Relaxed structures: Li7Cu

The crystal structure of Li7Cu was changed from Cmmm to C2/m or Pmmm. The composition was held, and the atoms and the lattice relaxed within each structure's symmetry.

Li7Cu (C2/m), relaxed in PBEsol:
{"group": "C2/m", "cell": {"a": 9.923, "b": 2.93, "c": 9.974, "beta": 103.97}, "sites": [["Cu", "2a", 0, 0, 0], ["Li", "2c", 0, 0, 0.5], ["Li", "4i", 0.0263, 0.5, 0.7876], ["Li", "4i", 0.2138, 0.5, 0.1029], ["Li", "4i", 0.2349, 0, 0.3643]]}

Li7Cu (Pmmm), relaxed in PBEsol:
{"group": "Pmmm", "cell": {"a": 3.295, "b": 6.31, "c": 6.74}, "sites": [["Cu", "1a", 0, 0, 0], ["Li", "1c", 0, 0, 0.5], ["Li", "1e", 0, 0.5, 0], ["Li", "1g", 0, 0.5, 0.5], ["Li", "4v", 0.5, 0.2239, 0.2207]]}
